Relaxed structures: Pd12InSb3

One point defect at a time was put into Pd12InSb3: In-on-Pd antisite (site 3 of 5); In-on-Pd antisite (site 4 of 5); Pd-on-Sb antisite (site 2 of 2). The perfect cell has 32 atoms. Its lattice was held, and the atoms relaxed.

A neutral In-on-Pd antisite (site 3 of 5) in Pd12InSb3 (P4/mmm), 32-atom cell, relaxed in r2SCAN:
{"group": "I4mm", "cell": {"a": 5.682, "c": 32.06}, "sites": [["In", "2a", 0, 0, 0.8743], ["In", "4b", 0, 0.5, 0.0005], ["Pd", "2a", 0, 0, 0.0006], ["Pd", "2a", 0, 0, 0.1258], ["Pd", "2a", 0, 0, 0.2483], ["Pd", "2a", 0, 0, 0.3749], ["Pd", "2a", 0, 0, 0.5009], ["Pd", "2a", 0, 0, 0.6257], ["Pd", "2a", 0, 0, 0.7492], ["Pd", "8c", 0.2493, 0.2493, 0.3121], ["Pd", "8c", 0.2495, 0.2495, 0.6869], ["Pd", "8c", 0.2499, 0.2499, 0.063], ["Pd", "8c", 0.25, 0.25, 0.4379], ["Sb", "4b", 0, 0.5, 0.1231], ["Sb", "4b", 0, 0.5, 0.2497], ["Sb", "4b", 0, 0.5, 0.3769]]}

A neutral In-on-Pd antisite (site 3 of 5) in Pd12InSb3 (P4/mmm), 32-atom cell, relaxed in PBEsol:
{"group": "I4mm", "cell": {"a": 5.637, "c": 31.811}, "sites": [["In", "2a", 0, 0, 0.8744], ["In", "4b", 0, 0.5, 0.0005], ["Pd", "2a", 0, 0, 0.0005], ["Pd", "2a", 0, 0, 0.1259], ["Pd", "2a", 0, 0, 0.2482], ["Pd", "2a", 0, 0, 0.3748], ["Pd", "2a", 0, 0, 0.501], ["Pd", "2a", 0, 0, 0.6256], ["Pd", "2a", 0, 0, 0.7493], ["Pd", "8c", 0.2489, 0.2489, 0.3121], ["Pd", "8c", 0.2494, 0.2494, 0.4379], ["Pd", "8c", 0.2494, 0.2494, 0.6869], ["Pd", "8c", 0.2498, 0.2498, 0.0631], ["Sb", "4b", 0, 0.5, 0.1231], ["Sb", "4b", 0, 0.5, 0.2497], ["Sb", "4b", 0, 0.5, 0.3769]]}

A neutral In-on-Pd antisite (site 4 of 5) in Pd12InSb3 (P4/mmm), 32-atom cell, relaxed in r2SCAN:
32
Lattice="4.0177 4.0177 0 4.0177 -4.0177 0 0 4.0177 -16.0299" pbc="T T T"
In 4.018 2.009 -14.079
Pd 2.009 4.018 -14.039
Pd 6.027 4.018 -14.039
Pd 4.018 6.027 -14.017
Pd 4.018 0.088 -12.045
Pd 4.018 3.929 -12.045
Sb 1.827 2.009 -11.898
Sb 6.208 2.009 -11.898
Pd 4.018 2.009 -10.052
Pd 2.009 4.018 -10.003
Pd 6.027 4.018 -10.003
Pd 4.018 6.027 -9.812
Pd 4.018 0.141 -7.978
Sb 2.038 2.009 -7.986
Sb 5.997 2.009 -7.986
Pd 4.018 3.877 -7.978
Pd 4.018 -2.009 -6.169
Pd 2.009 0 -5.997
Pd 6.027 0 -5.997
Pd 4.018 2.009 -5.839
Pd 4.018 -0.124 -4.043
Sb 1.976 2.009 -3.993
Sb 6.06 2.009 -3.993
Pd 4.018 4.142 -4.043
Pd 4.018 2.009 -2.17
Pd 4.018 -2.009 -1.975
Pd 2.009 0 -2.044
Pd 6.027 0 -2.044
In 2.176 2.009 -0.111
In 5.859 2.009 -0.111
Pd 4.018 -3.941 -0.016
Pd 4.018 -0.077 -0.016

A neutral In-on-Pd antisite (site 4 of 5) in Pd12InSb3 (P4/mmm), 32-atom cell, relaxed in PBEsol:
32
Lattice="3.986 3.986 0 3.986 -3.986 0 0 3.986 -15.9056" pbc="T T T"
In 3.986 1.993 -13.977
Pd 1.993 3.986 -13.921
Pd 5.979 3.986 -13.921
Pd 3.986 5.979 -13.9
Pd 3.986 0.109 -11.938
Pd 3.986 3.877 -11.938
Sb 1.816 1.993 -11.818
Sb 6.156 1.993 -11.818
Pd 3.986 1.993 -9.931
Pd 1.993 3.986 -9.926
Pd 5.979 3.986 -9.926
Pd 3.986 5.979 -9.773
Pd 3.986 0.089 -7.916
Sb 2.018 1.993 -7.924
Sb 5.953 1.993 -7.924
Pd 3.986 3.897 -7.916
Pd 3.986 -1.993 -6.066
Pd 1.993 0 -5.952
Pd 5.979 0 -5.952
Pd 3.986 1.993 -5.85
Pd 3.986 -0.082 -4.016
Sb 1.966 1.993 -3.961
Sb 6.006 1.993 -3.961
Pd 3.986 4.068 -4.016
Pd 3.986 1.993 -2.132
Pd 3.986 -1.993 -1.984
Pd 1.993 0 -2.031
Pd 5.979 0 -2.031
In 2.148 1.993 -0.105
In 5.824 1.993 -0.105
Pd 3.986 -3.914 -0.024
Pd 3.986 -0.072 -0.024

A neutral Pd-on-Sb antisite (site 2 of 2) in Pd12InSb3 (P4/mmm), 32-atom cell, relaxed in r2SCAN:
32
Lattice="4.0177 4.0177 0 4.0177 -4.0177 0 0 4.0177 -16.0299" pbc="T T T"
In 6.021 2.007 -15.969
Pd 4.012 4.016 -16.018
Pd 8.029 4.016 -16.018
In 2.003 2.007 -15.94
Pd 4.029 2.007 -14.004
Pd 2.003 4.031 -14.003
Pd 6.021 4.001 -14.003
Pd 3.995 6.025 -14.004
Sb 2.003 2.007 -12.185
Pd 4.012 -0.002 -12.017
Pd 6.021 2.007 -12.021
Pd 4.012 4.016 -12.017
Pd 3.986 2.007 -10.059
Pd 4.038 6.025 -10.059
Pd 2.003 4.035 -10.046
Pd 6.021 3.996 -10.046
Sb 2.003 2.007 -8.239
Sb 6.021 2.007 -8.248
Pd 4.012 -0.002 -7.946
Pd 4.012 4.016 -7.946
Pd 2.003 0.523 -6.019
Pd 4.532 2.007 -6.022
Pd 7.509 2.007 -6.022
Pd 2.003 3.491 -6.019
Pd 4.012 -0.002 -4.08
Pd 4.012 4.016 -4.08
Sb 2.003 2.007 -3.817
Sb 6.021 2.007 -3.826
Pd 4.036 -2.011 -1.986
Pd 2.003 -0.038 -1.986
Pd 6.021 0.034 -1.986
Pd 3.987 2.007 -1.986

A neutral Pd-on-Sb antisite (site 2 of 2) in Pd12InSb3 (P4/mmm), 32-atom cell, relaxed in PBEsol:
32
Lattice="3.986 3.986 0 3.986 -3.986 0 0 3.986 -15.9056" pbc="T T T"
In 5.973 1.991 -15.851
Pd 3.98 3.984 -15.894
Pd 7.966 3.984 -15.894
In 1.987 1.991 -15.818
Pd 3.999 1.991 -13.89
Pd 1.987 4.001 -13.889
Pd 5.973 3.967 -13.889
Pd 3.961 5.977 -13.89
Sb 1.987 1.991 -12.07
Pd 3.98 -0.002 -11.923
Pd 5.973 1.991 -11.929
Pd 3.98 3.984 -11.923
Pd 3.959 1.991 -9.982
Pd 1.987 4.006 -9.971
Pd 5.973 3.962 -9.971
Pd 4.001 5.977 -9.982
Sb 1.987 1.991 -8.168
Sb 5.973 1.991 -8.159
Pd 3.98 -0.002 -7.894
Pd 3.98 3.984 -7.894
Pd 3.51 -1.995 -5.974
Pd 5.973 -0.481 -5.976
Pd 1.987 0.477 -5.976
Pd 4.45 1.991 -5.974
Pd 3.98 -0.002 -4.046
Pd 3.98 3.984 -4.046
Sb 1.987 1.991 -3.8
Sb 5.973 1.991 -3.81
Pd 4.002 -1.995 -1.974
Pd 1.987 -0.036 -1.974
Pd 5.973 0.032 -1.974
Pd 3.958 1.991 -1.974
